Crystal record: NbCr5B3 (Pmma)

The starting structure is that of NbRuB (Pmma), with the Nb on one of its sites replaced by Cr, and Ru replaced by Cr.

VASP relaxed the atoms and the lattice in PBE, with PBE PAW potentials (B, Cr_pv, Nb_pv), a 520 eV cutoff, Gaussian smearing of 0.1 eV and 3×9×4 k-points along the computed cell's own vectors. The spins are collinear and spin–orbit coupling is left out, so no moment has an orbital part. An atom's moment is the part within a sphere round it, so the atoms' moments needn't add up to the cell's.

Computing times, on virtual CPUs of a shared Intel Xeon server
Method | k-points | Work | Runs | Total CPU time
PBE (VASP) | 3×9×4 | 1 cell of 18 atoms, relaxed | 5 | 3.3 h
A total includes any relaxation, mostly from another method's geometry, and further runs for band edges, spin states, other properties or references, whose cells and meshes can differ.

The PBE formation energy is against the pure elements, each relaxed by the same method, and has no fitted corrections. In a test on known compounds, such values lay typically 0.05 eV per atom from measured enthalpies, and over 0.18 in one case of ten. It doesn't show whether the crystal is stable against other compounds.

The crystal is orthorhombic (Pmma). Its 18-atom cell in extended XYZ format, in Å:
18
Lattice="10.0395 0 0 0 2.9883 0 0 0 6.1425" pbc="T T T"
B 2.51 0 5.723
B 7.53 0 0.42
B 0.81 1.494 2.697
B 9.23 1.494 3.445
B 4.21 1.494 2.697
B 5.829 1.494 3.445
Cr 9.51 0 1.818
Cr 0.53 0 4.324
Cr 5.549 0 1.818
Cr 4.49 0 4.324
Cr 1.065 1.494 0.31
Cr 8.974 1.494 5.833
Cr 3.955 1.494 0.31
Cr 6.085 1.494 5.833
Cr 2.51 1.494 4.231
Cr 7.53 1.494 1.912
Nb 2.51 0 2.069
Nb 7.53 0 4.074

Spin moments in μB, in the same order of atoms:
PBE: 0.00 0.00 0.00 0.00 0.00 0.00 0.00 0.00 0.00 0.00 0.00 0.00 0.00 0.00 0.00 0.00 0.00 0.00

Property | Method and value
Net spin moment of the 18-atom cell | PBE gives 0.00 μB
Formation energy | PBE gives −0.339 eV/atom
Volume | PBE gives 10.24 Å³ per atom

In PBE the state given has no atom with a moment of 0.1 μB or more, and no gap or one of under 0.1 eV. Its spins started with sizes of 3 μB on Cr. The crystal was first relaxed from a start with parallel spins, and two other patterns of signs were then tried at that geometry. Both ended with much the same moments as the first. An order that wasn't tried may lie lower. The relaxation kept the symmetry of the atoms and their starting spins. Any distortions of under 0.02 Å were then averaged out.